Hexagonal HfZrMo2N4 from first principles

HfZrMo2N4 was derived from HfMoN2 (P-6m2; itself made from NbN by substitution) by making a 1 + 1 superlattice of Hf and Zr (0001) planes.

The geometry is from PBE (VASP, 520 eV cutoff) under symmetry constraints. Values from the machine-learned potential PET-MAD-S 1.6 follow a separate relaxation.

Computing times, on virtual CPUs of a shared server
Method | k-points | One run
PBE (VASP) | 14×14×3 | not given
TPSS (Quantum ESPRESSO) | 14×14×3 | 13 min on 4 CPUs
PET-MAD-S 1.6 | n/a | under 1 s on 1 CPU
One run is the wall time to compute the 8-atom cell from scratch, at fixed geometry with those k-points, plus any analysis of its bands, orbitals and charges, which differs between methods.

The density of states is a broadened average over interpolated bands, and can be 20% or more from the value at the Fermi level itself. The k-mesh alone can make changes of about 3% in the density of states, so its trend here is hardly resolved.

data_HfZrMo2N4
_symmetry_space_group_name_H-M 'P-6m2'
_symmetry_Int_Tables_number 187
_cell_length_a 2.964
_cell_length_b 2.964
_cell_length_c 11.702
_cell_angle_alpha 90
_cell_angle_beta 90
_cell_angle_gamma 120
loop_
_atom_site_label
_atom_site_fract_x
_atom_site_fract_y
_atom_site_fract_z
N1 0.3333 0.6667 0.3666
N2 0.3333 0.6667 0.1385
Mo1 0.6667 0.3333 0.2512
Zr1 0.6667 0.3333 0
Hf1 0.6667 0.3333 0.5

At 0 K, PET-MAD-S 1.6 finds no imaginary vibration in a supercell of 32 atoms.

Formation energy (eV/atom): PBE gives −0.914, PET-MAD-S 1.6 gives −1.046
Volume per atom (Å³): PBE gives 11.13, PET-MAD-S 1.6 gives 10.98
Bulk modulus (GPa): PET-MAD-S 1.6 gives 222
Density of states within 0.4 eV of E_F (states/eV per atom): PBE gives 0.29

It has no band gap in PBE.